Relaxed structures: MgCdTe2

In MgCdTe2, every Mg atom was replaced by Zn or Pb. Each began in the structure of MgCdTe2, and the atoms and the lattice relaxed within its symmetry.

PbCdTe2 (P-4m2), unstable to distortion according to a learned potential, relaxed in PBEsol (VASP):
{"group": "P-4m2", "cell": {"a": 4.752, "c": 7.108}, "sites": [["Cd", "1c", 0.5, 0.5, 0.5], ["Pb", "1a", 0, 0, 0], ["Te", "2g", 0, 0.5, 0.7171]]}
